Relaxed structures from a DFT study of Co on Ga's site in ZnInGaO4 (R3m)

They can include metastable forms and reference structures, such as a clean host or a free molecule. Learned potentials proposed many of the starting structures, and made any amorphous part.

A periodic cell (CoGa8In9O36Zn9, atomic moments summing to 1.9 μB), relaxed in r2SCAN:
63
Lattice="-4.966 -8.6013 0 4.966 -8.6013 0 -1.6553 -4.7785 8.5883" pbc="T T T"
Zn 1.657 -14.326 0.016
Zn 0.01 -11.477 0.024
Zn 3.3 -11.479 0.016
O -0.001 -15.298 0.545
O -1.659 -12.435 0.544
O -3.317 -9.558 0.545
O 0.004 -9.554 0.546
O 3.313 -9.558 0.545
O -1.652 -6.693 0.549
O 1.655 -6.694 0.547
O 0 -3.83 0.55
O 1.656 -12.428 0.634
O 0.001 -17.205 2.504
Ga 0.001 -15.29 2.515
O -1.655 -14.34 2.5
O 1.656 -14.336 2.495
Ga -1.652 -12.43 2.516
O -3.309 -11.47 2.496
O 0.001 -11.47 2.488
O 3.311 -11.471 2.497
Ga -3.312 -9.559 2.519
Ga 0.005 -9.558 2.517
Ga 3.309 -9.561 2.515
O -1.655 -8.604 2.497
O 1.659 -8.602 2.501
Ga -1.655 -6.688 2.517
Ga 1.658 -6.693 2.519
O 0.004 -5.739 2.511
Ga -0.003 -3.827 2.517
Co 1.657 -12.426 2.576
O 1.657 -12.426 4.441
O -1.654 -18.157 4.472
O -3.305 -15.297 4.476
O -0.002 -15.295 4.472
O -4.963 -12.42 4.473
O -1.659 -12.428 4.47
O -3.311 -9.56 4.478
O -0.001 -9.554 4.471
O -1.659 -6.696 4.472
In -0.004 -17.2 5.545
In 1.651 -14.35 5.534
In -0.01 -11.464 5.524
In 3.321 -11.46 5.534
In 0.002 -5.736 5.537
In -1.658 -14.34 5.551
In -3.314 -11.471 5.552
In -1.658 -8.599 5.552
In 1.658 -8.599 5.551
O -1.651 -16.25 6.631
O -3.314 -13.38 6.609
O 0.008 -13.37 6.59
O -4.967 -10.501 6.626
O -1.659 -10.511 6.604
O 1.651 -10.527 6.59
O -3.321 -7.651 6.626
O -0.003 -7.643 6.608
O -1.669 -4.772 6.585
Zn -3.312 -13.385 8.582
Zn 0.004 -13.381 8.567
Zn -1.655 -10.518 8.575
Zn 1.655 -10.523 8.566
Zn -0.001 -7.649 8.581
Zn -1.656 -4.782 8.562

A periodic cell (CoGa8In9O36Zn9, atomic moments summing to 3.9 μB), relaxed in r2SCAN:
63
Lattice="-4.966 -8.6013 0 4.966 -8.6013 0 -1.6553 -4.7785 8.5883" pbc="T T T"
Zn -1.646 -14.334 0.002
Zn 1.655 -8.616 0.001
O 1.643 -12.42 0.506
O -1.656 -6.697 0.55
O 1.659 -6.696 0.548
O 0.007 -15.296 0.555
O -1.647 -12.415 0.561
O -3.305 -9.565 0.551
O -0.007 -9.574 0.561
O 3.315 -9.566 0.556
O 0.002 -3.825 0.55
O 0.005 -17.207 2.503
Ga 0.012 -15.29 2.52
O -1.652 -14.34 2.502
O 1.665 -14.32 2.494
Ga -1.671 -12.435 2.523
Co 1.603 -12.394 2.536
O -3.315 -11.473 2.506
O 0.006 -11.474 2.512
O 3.301 -11.486 2.497
Ga -3.309 -9.56 2.52
Ga 3.315 -9.569 2.521
Ga 0 -9.541 2.523
O -1.655 -8.598 2.506
O 1.66 -8.605 2.502
Ga -1.655 -6.682 2.52
Ga 1.658 -6.693 2.516
O 0.006 -5.739 2.497
Ga -0.008 -3.83 2.521
O -1.652 -18.167 4.469
O -3.313 -15.292 4.466
O 0.008 -15.292 4.468
O -4.965 -12.427 4.472
O -1.645 -12.418 4.469
O 1.652 -12.423 4.522
O -3.307 -9.561 4.472
O -0.002 -9.572 4.469
O -1.654 -6.691 4.471
In 0.004 -17.205 5.545
In -1.655 -14.334 5.532
In -3.312 -11.469 5.544
In -1.657 -8.601 5.543
In 1.653 -8.604 5.532
In -0.002 -5.735 5.544
In 1.657 -14.335 5.552
In 0.001 -11.47 5.579
In 3.311 -11.472 5.552
O -1.662 -16.244 6.583
O -3.308 -13.381 6.601
O -0.014 -13.39 6.621
O -4.967 -10.515 6.606
O -1.66 -10.51 6.613
O 1.656 -10.496 6.622
O -3.31 -7.644 6.605
O 0.001 -7.649 6.601
O -1.649 -4.783 6.617
Zn -1.652 -16.253 8.545
Zn 0.004 -19.101 8.585
Zn 1.643 -16.261 8.584
Zn -3.311 -13.384 8.572
Zn -1.657 -10.517 8.584
Zn -0.001 -7.651 8.572
Zn -1.652 -4.785 8.586

A periodic cell (CoGa8In9O36Zn9, charge +2), relaxed in r2SCAN:
63
Lattice="-4.966 -8.6013 0 4.966 -8.6013 0 -1.6553 -4.7785 8.5883" pbc="T T T"
Zn -1.639 -14.335 0.005
Zn 1.662 -8.617 0.004
Zn -0.005 -5.733 0.01
O -3.303 -9.562 0.541
O 1.663 -6.696 0.534
O 0.032 -15.288 0.564
O -1.623 -12.413 0.561
O 1.68 -12.437 0.631
O 0.004 -9.59 0.563
O 3.324 -9.587 0.564
O -1.67 -6.693 0.572
O -0.006 -3.81 0.572
O 0.008 -17.207 2.495
Ga -0.014 -15.298 2.519
O -1.654 -14.345 2.481
O 1.662 -14.221 2.482
Ga -1.655 -12.452 2.523
O -3.295 -11.478 2.486
O 0.128 -11.544 2.454
O 3.216 -11.531 2.487
Ga -3.298 -9.564 2.515
Ga 0.024 -9.543 2.522
Ga 3.31 -9.541 2.518
O -1.639 -8.609 2.489
O 1.665 -8.598 2.482
Ga -1.619 -6.7 2.524
Ga 1.664 -6.695 2.518
O 0.017 -5.744 2.486
Ga 0.027 -3.849 2.525
Co 1.672 -12.433 2.565
O -1.65 -18.193 4.446
O 0.031 -15.28 4.446
O 1.658 -12.428 4.416
O -3.301 -15.298 4.472
O -4.974 -12.413 4.453
O -1.613 -12.41 4.451
O -3.296 -9.567 4.463
O 0.01 -9.603 4.452
O -1.67 -6.687 4.452
In 0.014 -17.21 5.513
In -1.647 -14.339 5.538
In -3.297 -11.465 5.543
In -1.651 -8.614 5.54
In 1.662 -8.607 5.539
In 0.011 -5.74 5.548
In 1.663 -14.353 5.565
In -0.005 -11.466 5.595
In 3.33 -11.467 5.564
O -1.63 -16.261 6.593
O -3.297 -13.369 6.601
O 0.017 -13.386 6.614
O -4.956 -10.501 6.606
O -1.661 -10.508 6.63
O 1.671 -10.525 6.615
O -3.314 -7.659 6.605
O -0.003 -7.662 6.602
O -1.659 -4.775 6.601
Zn -1.619 -16.267 8.556
Zn -4.955 -16.246 8.577
Zn -6.606 -13.389 8.58
Zn -3.307 -13.391 8.575
Zn -4.952 -10.499 8.559
Zn -3.314 -7.663 8.558

A periodic cell (CoGa8In9O36Zn9, charge +4), relaxed in r2SCAN:
63
Lattice="-4.966 -8.6013 0 4.966 -8.6013 0 -1.6553 -4.7785 8.5883" pbc="T T T"
Zn -1.633 -14.337 0.01
Zn -3.306 -11.469 0.002
Zn -4.949 -8.609 0.01
Zn -1.653 -8.604 0
Zn 1.667 -8.618 0.01
Zn 0.003 -5.736 0.015
O -3.293 -9.567 0.532
O 1.665 -6.695 0.518
O 0.056 -15.28 0.555
O -1.609 -12.409 0.554
O 1.686 -12.44 0.644
O 0.008 -9.603 0.557
O 3.33 -9.609 0.556
O -1.675 -6.677 0.572
O -0.021 -3.813 0.571
O 0.002 -17.203 2.439
O -1.659 -14.349 2.435
O 0.124 -11.545 2.443
O 1.665 -8.596 2.439
Ga -0.014 -15.292 2.528
O 1.671 -14.207 2.488
Ga -1.667 -12.457 2.535
Co 1.667 -12.427 2.545
O -3.305 -11.487 2.453
O 3.212 -11.548 2.487
Ga -3.295 -9.565 2.516
Ga 0.021 -9.532 2.535
Ga 3.305 -9.543 2.527
O -1.637 -8.596 2.459
Ga -1.612 -6.692 2.549
Ga 1.662 -6.697 2.54
O 0.023 -5.748 2.461
Ga 0.026 -3.861 2.551
O -1.649 -18.193 4.441
O 0.029 -15.282 4.441
O 1.65 -12.421 4.391
O -3.301 -15.298 4.484
O -4.979 -12.417 4.467
O -1.613 -12.411 4.452
O -3.295 -9.569 4.454
O 0.009 -9.605 4.453
O -1.668 -6.68 4.466
In 0.013 -17.21 5.505
In -3.301 -11.468 5.541
In -1.649 -8.61 5.538
In -1.646 -14.34 5.551
In 1.658 -14.349 5.564
In -0.003 -11.467 5.604
In 3.324 -11.465 5.566
In 1.662 -8.608 5.551
In 0.008 -5.74 5.577
O -1.623 -16.266 6.604
O -3.297 -13.364 6.62
O 0.019 -13.385 6.621
O -4.957 -10.497 6.611
O -1.667 -10.506 6.639
O 1.671 -10.526 6.623
O -3.316 -7.661 6.609
O -0.007 -7.666 6.621
O -1.678 -4.764 6.624
Zn -4.943 -10.508 8.547
Zn -3.301 -7.666 8.545
Zn -1.628 -16.26 8.551

A periodic cell (CoGa8In9O36Zn9, charge +4, atomic moments summing to 2 μB), relaxed in r2SCAN:
63
Lattice="-4.966 -8.6013 0 4.966 -8.6013 0 -1.6553 -4.7785 8.5883" pbc="T T T"
Zn -0.003 -17.196 0.008
Zn -1.648 -14.325 0.011
Zn -3.309 -11.466 0.014
Zn -1.654 -8.592 0.007
Zn 1.653 -8.607 0.011
Zn -0.013 -5.722 0.022
O 0.038 -15.277 0.549
O -1.622 -12.411 0.549
O -3.309 -9.552 0.527
O 3.314 -9.593 0.548
O 1.656 -6.692 0.52
O 1.661 -12.428 0.64
O 0.003 -9.585 0.552
O -1.681 -6.678 0.566
O -0.022 -3.807 0.565
O -0.001 -17.209 2.444
O -1.664 -14.353 2.432
O -3.312 -11.481 2.435
O 1.659 -8.597 2.441
O 0.011 -5.745 2.438
Ga -0.011 -15.298 2.529
O 1.66 -14.261 2.487
Ga -1.663 -12.45 2.531
O 0.065 -11.511 2.47
O 3.246 -11.515 2.485
Ga -3.307 -9.56 2.532
Ga 3.302 -9.551 2.532
Ga 0.011 -9.542 2.54
O -1.649 -8.601 2.452
Ga 1.652 -6.698 2.546
Co 1.654 -12.427 2.556
Ga -1.635 -6.692 2.553
Ga 0.005 -3.848 2.554
O 0.015 -15.271 4.45
O 1.65 -12.422 4.385
O -1.666 -18.19 4.454
O -3.315 -15.293 4.481
O -4.983 -12.418 4.473
O -1.637 -12.417 4.458
O -3.3 -9.572 4.462
O 0.001 -9.587 4.467
O -1.671 -6.679 4.475
In 0.001 -17.205 5.508
In 1.651 -14.36 5.584
In -1.659 -14.337 5.561
In -3.311 -11.468 5.562
In -0.025 -11.458 5.601
In 3.327 -11.458 5.584
In -1.659 -8.606 5.557
In 1.651 -8.605 5.562
In -0.003 -5.735 5.58
O -1.637 -16.259 6.598
O -3.311 -13.369 6.629
O 0.012 -13.374 6.619
O -4.963 -10.486 6.618
O 1.656 -10.535 6.623
O -3.333 -7.665 6.615
O -0.012 -7.654 6.635
O -1.689 -4.761 6.619
O -1.672 -10.505 6.651
Zn -1.651 -16.244 8.544
Zn -4.957 -10.507 8.551
Zn -3.309 -7.652 8.55

A periodic cell (CoGa8In9O36Zn9, charge -2), relaxed in r2SCAN:
63
Lattice="-4.966 -8.6013 0 4.966 -8.6013 0 -1.6553 -4.7785 8.5883" pbc="T T T"
Zn 1.665 -14.298 0.019
Zn -0.033 -11.452 0.013
Zn 3.276 -11.502 0.025
O 0.013 -15.295 0.528
O -1.681 -12.45 0.529
O -3.311 -9.561 0.526
O 3.316 -9.571 0.528
O 0.006 -9.527 0.528
O -1.635 -6.685 0.516
O 1.679 -6.707 0.542
O 0.002 -3.848 0.516
O 1.597 -12.398 0.579
O 0.005 -17.207 2.477
Ga 0.051 -15.282 2.507
O -1.629 -14.343 2.497
O 1.705 -14.344 2.49
Ga -1.668 -12.428 2.511
Co 1.578 -12.385 2.51
O -3.321 -11.47 2.479
O 3.34 -11.51 2.485
O -0.082 -11.422 2.482
Ga -3.313 -9.557 2.512
Ga 3.325 -9.607 2.508
Ga -0.005 -9.546 2.512
O -1.66 -8.594 2.477
O 1.673 -8.621 2.498
Ga -1.647 -6.681 2.507
Ga 1.688 -6.71 2.515
O 0.029 -5.752 2.487
Ga -0.006 -3.836 2.506
O 1.613 -12.399 4.428
O -1.643 -18.155 4.468
O -3.299 -15.299 4.467
O 0.001 -15.306 4.469
O -4.949 -12.44 4.473
O -1.683 -12.437 4.468
O -3.309 -9.559 4.473
O -0.004 -9.527 4.47
O -1.633 -6.701 4.475
In -1.651 -14.339 5.546
In 1.656 -14.324 5.49
In -0.007 -11.465 5.494
In 3.3 -11.477 5.491
In 1.661 -8.605 5.545
In 0.005 -5.737 5.543
In 0 -17.203 5.558
In -3.321 -11.47 5.556
In -1.661 -8.594 5.561
O -1.661 -16.245 6.618
O -3.312 -13.386 6.607
O 0.006 -13.371 6.585
O -4.977 -10.513 6.614
O -1.649 -10.519 6.592
O 1.651 -10.524 6.585
O -3.318 -7.636 6.617
O 0.006 -7.642 6.607
O -1.668 -4.772 6.582
Zn -3.314 -13.373 8.574
Zn 0.017 -13.393 8.55
Zn -1.627 -10.533 8.563
Zn 1.673 -10.527 8.551
Zn -0.012 -7.652 8.574
Zn -1.659 -4.781 8.561

A periodic cell (CoGa8In9O36Zn9, charge -2, atomic moments summing to 2.2 μB), relaxed in r2SCAN:
63
Lattice="-4.966 -8.6013 0 4.966 -8.6013 0 -1.6553 -4.7785 8.5883" pbc="T T T"
Zn -3.307 -11.471 0.001
Zn -0.004 -11.469 0.024
Zn -1.656 -8.61 0.001
Zn -3.316 -5.75 0.006
Zn -1.648 -2.862 0.009
O 1.659 -12.432 0.415
O -0.017 -15.305 0.541
O -1.667 -12.443 0.544
O 0.007 -9.541 0.544
O 3.311 -9.541 0.541
O -1.639 -6.698 0.536
O 0.012 -3.841 0.535
O -3.314 -9.56 0.554
O 1.656 -6.694 0.552
Co 1.663 -12.43 2.434
O 0.003 -17.206 2.508
Ga 0.002 -15.302 2.529
O 1.652 -14.433 2.509
O -1.654 -14.339 2.506
Ga -1.655 -12.422 2.525
O -3.309 -11.466 2.497
O -0.076 -11.425 2.508
O 3.392 -11.419 2.507
Ga -3.314 -9.557 2.533
Ga -0.003 -9.56 2.525
Ga 3.319 -9.556 2.529
O -1.659 -8.607 2.497
O 1.658 -8.602 2.507
Ga -1.662 -6.697 2.521
Ga 1.655 -6.691 2.524
O -0.002 -5.736 2.502
Ga 0.001 -3.818 2.519
O -1.654 -18.135 4.492
O -3.313 -15.291 4.478
O -0.02 -15.306 4.492
O -4.949 -12.438 4.477
O -1.675 -12.439 4.482
O 1.657 -12.426 4.502
O -3.314 -9.556 4.486
O 0.001 -9.534 4.483
O -1.636 -6.701 4.479
In 1.654 -14.32 5.516
In 0.014 -11.477 5.508
In 3.295 -11.477 5.516
In -0.005 -17.2 5.595
In -1.657 -14.336 5.566
In -3.314 -11.474 5.562
In -1.654 -8.598 5.564
In 1.654 -8.6 5.567
In -0.002 -5.734 5.554
O -1.676 -16.235 6.63
O -3.316 -13.384 6.624
O -0.012 -13.379 6.611
O -4.98 -10.536 6.608
O -1.644 -10.521 6.6
O 1.648 -10.503 6.612
O -3.299 -7.623 6.609
O 0.001 -7.639 6.624
O -1.645 -4.785 6.608
Zn 0.006 -13.378 8.566
Zn -1.649 -10.523 8.566
Zn 1.653 -10.524 8.568
Zn -1.655 -4.783 8.564

A periodic cell (CoGa8In9O36Zn9, charge -1, atomic moments summing to 2.9 μB), relaxed in r2SCAN:
63
Lattice="-4.966 -8.6013 0 4.966 -8.6013 0 -1.6553 -4.7785 8.5883" pbc="T T T"
Zn -3.308 -11.472 0.003
Zn 0.001 -11.473 0.021
Zn -1.655 -8.609 0.003
Zn -3.316 -5.748 0.002
Zn -1.649 -2.861 0.003
O 1.663 -12.432 0.439
O -0.014 -15.302 0.544
O -1.664 -12.439 0.546
O 0.005 -9.548 0.546
O 3.31 -9.545 0.545
O -1.644 -6.697 0.538
O 0.008 -3.836 0.538
O -3.315 -9.559 0.555
O 1.655 -6.694 0.553
Co 1.662 -12.431 2.439
O 0.003 -17.206 2.503
Ga 0.005 -15.298 2.53
O 1.655 -14.426 2.517
O -1.655 -14.339 2.506
Ga -1.653 -12.421 2.527
O -3.31 -11.467 2.499
O -0.07 -11.429 2.522
O 3.386 -11.425 2.519
Ga -3.315 -9.557 2.531
Ga -0.003 -9.563 2.527
Ga 3.317 -9.561 2.53
O -1.659 -8.606 2.499
O 1.657 -8.602 2.506
Ga -1.66 -6.694 2.523
Ga 1.656 -6.692 2.524
O 0.002 -5.737 2.499
Ga -0.002 -3.819 2.523
O -1.653 -18.129 4.491
O -3.312 -15.291 4.478
O -0.024 -15.309 4.49
O -4.943 -12.442 4.481
O -1.68 -12.439 4.484
O 1.659 -12.427 4.519
O -3.313 -9.557 4.487
O -0.001 -9.53 4.485
O -1.63 -6.703 4.48
In 1.653 -14.327 5.502
In 0.01 -11.474 5.497
In 3.301 -11.472 5.502
In -0.007 -17.198 5.585
In -1.657 -14.336 5.557
In -3.314 -11.474 5.555
In -1.653 -8.596 5.556
In 1.653 -8.6 5.558
In -0.001 -5.736 5.553
O -1.677 -16.234 6.626
O -3.316 -13.386 6.623
O -0.01 -13.378 6.607
O -4.975 -10.53 6.603
O -1.649 -10.517 6.597
O 1.648 -10.505 6.607
O -3.301 -7.629 6.604
O 0.002 -7.639 6.624
O -1.649 -4.782 6.606
Zn 0.003 -13.382 8.569
Zn -1.651 -10.52 8.568
Zn 1.655 -10.521 8.569
Zn -1.658 -4.782 8.569

A periodic cell (CoGa8In9O36Zn9, charge +1, atomic moments summing to 2.9 μB), relaxed in r2SCAN:
63
Lattice="-4.966 -8.6013 0 4.966 -8.6013 0 -1.6553 -4.7785 8.5883" pbc="T T T"
Zn -3.309 -5.743 0.005
Zn -0.003 -5.738 0.003
Zn -1.649 -2.868 0
O -3.313 -9.561 0.543
O 1.655 -6.694 0.547
O 0.006 -15.296 0.555
O -1.635 -12.424 0.558
O 1.651 -12.424 0.643
O 0.007 -9.58 0.558
O 3.315 -9.567 0.556
O -1.663 -6.692 0.564
O -0.009 -3.822 0.564
O 0.003 -17.205 2.504
Ga -0.004 -15.292 2.517
O -1.656 -14.343 2.499
O 1.659 -14.286 2.492
Ga -1.676 -12.446 2.524
Co 1.624 -12.404 2.539
O -3.313 -11.474 2.492
O 0.037 -11.493 2.5
O 3.269 -11.499 2.496
Ga -3.31 -9.56 2.517
Ga 3.309 -9.554 2.517
Ga 0.007 -9.532 2.522
O -1.653 -8.6 2.493
O 1.66 -8.599 2.5
Ga -1.645 -6.685 2.528
Ga 1.657 -6.693 2.521
O 0.006 -5.739 2.509
Ga 0 -3.837 2.529
O 1.656 -12.424 4.403
O -1.655 -18.175 4.461
O -3.308 -15.295 4.477
O 0.012 -15.285 4.462
O -4.971 -12.412 4.474
O -1.637 -12.412 4.462
O -3.304 -9.564 4.471
O -0.003 -9.582 4.461
O -1.668 -6.694 4.473
In 0.004 -17.206 5.52
In -1.655 -14.333 5.538
In 1.654 -8.607 5.537
In 0.001 -5.735 5.546
In 1.652 -14.357 5.55
In -3.309 -11.463 5.556
In -0.019 -11.457 5.574
In 3.327 -11.455 5.554
In -1.66 -8.608 5.554
O -1.644 -16.255 6.6
O -3.307 -13.376 6.606
O 0.014 -13.373 6.594
O -4.965 -10.491 6.63
O -1.665 -10.508 6.624
O 1.656 -10.53 6.596
O -3.328 -7.658 6.626
O -0.002 -7.653 6.605
O -1.679 -4.765 6.586
Zn -1.665 -16.245 8.552
Zn -3.312 -13.385 8.58
Zn 0.006 -13.383 8.575
Zn 1.657 -10.523 8.577
Zn -0.002 -7.65 8.58
Zn -1.653 -4.784 8.569

A periodic cell (CoGa8In9O36Zn9, charge +1, atomic moments summing to 4.8 μB), relaxed in r2SCAN:
63
Lattice="-4.966 -8.6013 0 4.966 -8.6013 0 -1.6553 -4.7785 8.5883" pbc="T T T"
Zn -1.65 -14.335 0.005
Zn -4.959 -8.609 0.007
Zn 1.653 -8.612 0.005
Zn -0.006 -5.736 0.001
O 1.656 -6.694 0.548
O 0.024 -15.281 0.561
O -1.638 -12.412 0.559
O 1.651 -12.423 0.554
O -3.306 -9.564 0.551
O -0.005 -9.583 0.56
O 3.311 -9.587 0.561
O -1.675 -6.684 0.565
O -0.018 -3.814 0.565
O -0.002 -17.203 2.494
Ga -0.01 -15.293 2.521
O -1.657 -14.339 2.496
O 1.66 -14.285 2.505
Ga -1.662 -12.436 2.524
Co 1.657 -12.427 2.543
O -3.309 -11.477 2.498
O 0.042 -11.496 2.502
O 3.269 -11.501 2.506
Ga -3.307 -9.56 2.517
Ga 3.306 -9.551 2.521
Ga 0.005 -9.549 2.524
O -1.649 -8.6 2.499
O 1.656 -8.601 2.496
Ga -1.639 -6.693 2.527
Ga 1.656 -6.692 2.521
O 0.006 -5.74 2.498
Ga 0.009 -3.839 2.528
O -1.659 -18.184 4.457
O -3.312 -15.292 4.472
O 0.018 -15.278 4.457
O -4.983 -12.418 4.468
O -1.636 -12.413 4.466
O 1.651 -12.422 4.49
O -3.307 -9.561 4.463
O -0.001 -9.583 4.465
O -1.671 -6.68 4.468
In 0.001 -17.205 5.514
In -1.657 -14.333 5.535
In -3.31 -11.466 5.538
In -1.657 -8.606 5.537
In 1.652 -8.605 5.535
In 1.653 -14.34 5.575
In -0.009 -11.464 5.59
In 3.313 -11.465 5.574
In -0.001 -5.734 5.55
O -1.649 -16.251 6.582
O -3.31 -13.372 6.603
O -0.007 -13.386 6.621
O -4.964 -10.501 6.597
O -1.668 -10.506 6.621
O 1.657 -10.505 6.622
O -3.319 -7.654 6.597
O -0.007 -7.652 6.603
O -1.66 -4.777 6.623
Zn -1.655 -16.25 8.54
Zn -3.314 -7.657 8.55
Zn -3.313 -13.382 8.575
Zn -4.961 -10.507 8.55
Zn -0.002 -7.649 8.576

A periodic cell (CoGa8In9O36Zn9, charge +2, atomic moments summing to 3.8 μB), relaxed in r2SCAN:
63
Lattice="-4.966 -8.6013 0 4.966 -8.6013 0 -1.6553 -4.7785 8.5883" pbc="T T T"
Zn -1.646 -14.336 0.021
Zn -3.303 -11.46 0.015
Zn 0 -11.459 -0.001
Zn -4.952 -8.601 0.026
Zn -1.65 -8.596 0.015
Zn 1.667 -8.596 0.021
Zn -3.295 -5.741 0.01
Zn 0.007 -5.727 0.024
Zn -1.63 -2.861 0.005
O 0.03 -15.271 0.588
O -1.628 -12.413 0.581
O -3.3 -9.553 0.57
O 0.01 -9.573 0.584
O 3.315 -9.58 0.589
O -1.661 -6.673 0.6
O 1.662 -6.684 0.571
O -0.009 -3.81 0.599
O 1.668 -12.417 0.681
O 0.004 -17.195 2.509
O -1.651 -14.334 2.518
O 1.666 -14.263 2.511
O -3.299 -11.47 2.516
O 0.065 -11.501 2.505
O 3.264 -11.501 2.521
Ga -3.299 -9.553 2.543
O -1.639 -8.594 2.519
O 1.665 -8.59 2.516
O 0.017 -5.734 2.534
Ga -0.012 -15.287 2.556
Ga -1.659 -12.438 2.557
Co 1.667 -12.422 2.57
Ga 0.019 -9.534 2.555
Ga 3.309 -9.535 2.554
Ga -1.623 -6.688 2.564
Ga 1.666 -6.684 2.555
Ga 0.025 -3.836 2.564
O 1.66 -12.42 4.407
O -1.647 -18.184 4.487
O -3.298 -15.293 4.509
O 0.033 -15.272 4.488
O -4.98 -12.404 4.499
O -1.623 -12.407 4.491
O -3.301 -9.556 4.491
O 0.009 -9.584 4.489
O -1.674 -6.673 4.498
In 0.012 -17.201 5.54
In 1.661 -14.356 5.608
In -1.649 -14.33 5.567
In -3.302 -11.459 5.571
In -0.018 -11.451 5.609
In 3.338 -11.452 5.605
In -1.652 -8.602 5.565
In 1.66 -8.601 5.568
In 0.009 -5.732 5.578
O -1.629 -16.255 6.634
O -3.302 -13.365 6.632
O 0.025 -13.368 6.625
O -1.665 -10.498 6.648
O 1.664 -10.532 6.625
O -3.32 -7.66 6.65
O -0.002 -7.65 6.631
O -1.675 -4.759 6.629
O -4.953 -10.483 6.653

A periodic cell (CoGa24In25O100Zn25, atomic moments summing to 2 μB), relaxed in r2SCAN:
175
Lattice="-8.2766 -4.7785 8.5883 0 9.557 8.5883 -8.2766 4.7785 -8.5883" pbc="T T T"
Ga -9.931 3.823 -6.058
Ga -6.622 3.823 -6.058
O -8.276 4.778 -6.079
Ga -8.276 6.688 -6.058
O -9.931 3.824 -4.103
O -6.622 3.824 -4.104
O -8.277 6.689 -4.103
In -13.242 1.912 -3.043
In -9.934 1.913 -3.03
In -6.62 1.913 -3.031
In -3.31 1.911 -3.042
In -11.587 4.777 -3.028
In -8.276 4.779 -3.033
In -4.966 4.777 -3.031
In -9.93 7.647 -3.029
In -6.623 7.647 -3.031
In -8.276 10.513 -3.043
O -11.591 2.865 -1.973
O -8.277 2.874 -1.956
O -4.962 2.866 -1.975
O -9.925 5.731 -1.954
O -6.626 5.732 -1.956
O -8.276 8.607 -1.974
Zn -11.59 2.865 -0.005
Zn -8.275 2.873 0.023
Zn -4.961 2.865 -0.007
Zn -9.927 5.731 0.027
Zn -6.625 5.731 0.023
Zn -8.275 8.605 -0.006
O -13.246 1.909 0.56
O -9.937 1.907 0.554
O -6.614 1.907 0.555
O -3.307 1.909 0.559
O -11.596 4.776 0.554
O -8.275 4.778 0.625
O -4.958 4.775 0.555
O -9.933 7.655 0.553
O -6.619 7.653 0.554
O -8.276 10.517 0.559
Ga -11.587 -0.956 2.529
Ga -8.276 -0.957 2.527
Ga -4.965 -0.956 2.529
O -13.243 -0.001 2.511
O -9.932 -0.001 2.507
O -6.62 -0.001 2.507
O -3.309 -0.001 2.511
Ga -13.244 1.91 2.531
Ga -9.931 1.914 2.525
Ga -6.621 1.913 2.525
Ga -3.309 1.91 2.531
O -14.898 2.866 2.511
O -11.588 2.865 2.511
O -8.276 2.861 2.492
O -4.963 2.865 2.514
O -1.654 2.865 2.511
Ga -14.898 4.778 2.528
Ga -11.585 4.777 2.524
Ga -4.968 4.778 2.524
Ga -1.654 4.777 2.529
O -13.242 5.733 2.507
O -9.936 5.736 2.488
O -6.616 5.737 2.493
O -3.309 5.734 2.506
Ga -13.243 7.645 2.526
Ga -9.929 7.643 2.523
Ga -6.623 7.643 2.525
Ga -3.31 7.646 2.527
O -11.586 8.6 2.506
O -8.275 8.602 2.51
O -4.965 8.601 2.507
Ga -11.587 10.512 2.528
Ga -8.276 10.514 2.531
Ga -4.966 10.513 2.529
O -9.931 11.468 2.511
O -6.621 11.469 2.511
Co -8.275 4.777 2.573
O -8.278 4.779 4.434
O -11.589 -0.955 4.48
O -8.276 -0.957 4.478
O -4.963 -0.955 4.48
O -13.247 1.91 4.486
O -9.933 1.91 4.478
O -6.62 1.91 4.478
O -3.303 1.907 4.485
O -14.898 4.777 4.479
O -11.588 4.778 4.476
O -4.964 4.778 4.477
O -1.654 4.777 4.48
O -13.243 7.646 4.477
O -9.932 7.647 4.475
O -6.621 7.648 4.478
O -3.309 7.646 4.478
O -11.585 10.514 4.479
O -8.277 10.518 4.485
O -4.967 10.515 4.48
In -8.276 -2.868 5.546
In -9.933 -0.005 5.547
In -6.619 -0.004 5.546
In -11.587 2.867 5.55
In -8.275 2.858 5.536
In -4.965 2.867 5.547
In -13.247 5.736 5.547
In -9.94 5.74 5.535
In -6.612 5.739 5.535
In -3.306 5.735 5.546
In -14.898 8.602 5.546
In -11.59 8.605 5.547
In -8.277 8.602 5.55
In -4.962 8.605 5.547
In -1.654 8.602 5.546
O -9.931 -1.914 6.611
O -6.622 -1.914 6.61
O -11.584 0.958 6.611
O -8.277 0.953 6.609
O -4.97 0.958 6.611
O -13.239 3.826 6.611
O -9.918 3.831 6.595
O -6.633 3.83 6.595
O -3.314 3.826 6.611
O -14.9 6.693 6.61
O -11.59 6.692 6.607
O -8.276 6.675 6.595
O -4.963 6.692 6.609
O -1.653 6.692 6.61
O -13.245 9.558 6.61
O -9.933 9.554 6.611
O -6.621 9.555 6.611
O -3.308 9.558 6.61
Zn -9.93 -1.913 8.579
Zn -6.622 -1.912 8.579
Zn -11.583 0.957 8.58
Zn -8.276 0.956 8.578
Zn -4.969 0.958 8.579
Zn -13.239 3.825 8.579
Zn -9.928 3.826 8.569
Zn -6.624 3.825 8.569
Zn -3.313 3.825 8.579
Zn -14.898 6.692 8.579
Zn -11.587 6.69 8.576
Zn -8.277 6.686 8.569
Zn -4.965 6.69 8.578
Zn -1.654 6.691 8.579
Zn -13.244 9.557 8.579
Zn -9.932 9.554 8.579
Zn -6.62 9.554 8.58
Zn -3.308 9.556 8.579
O -8.276 -2.868 9.146
O -9.93 -0.001 9.146
O -6.623 -0.001 9.146
O -11.581 2.871 9.142
O -8.276 2.868 9.142
O -4.971 2.871 9.143
O -13.242 5.737 9.145
O -9.931 5.734 9.143
O -6.622 5.734 9.142
O -3.31 5.737 9.145
O -14.899 8.602 9.146
O -11.589 8.601 9.145
O -8.276 8.595 9.142
O -4.963 8.601 9.146
O -1.654 8.602 9.146
O -8.276 0.956 11.094
Ga -8.276 2.867 11.114
O -9.931 3.822 11.092
O -6.621 3.822 11.092
Ga -9.931 5.734 11.115
Ga -6.622 5.734 11.114
O -11.586 6.689 11.095
O -8.276 6.689 11.092
O -4.966 6.689 11.094
O -8.276 2.867 13.066
O -9.931 5.734 13.066
O -6.62 5.734 13.066
O -8.276 4.779 15.197
Zn -8.276 4.779 17.166
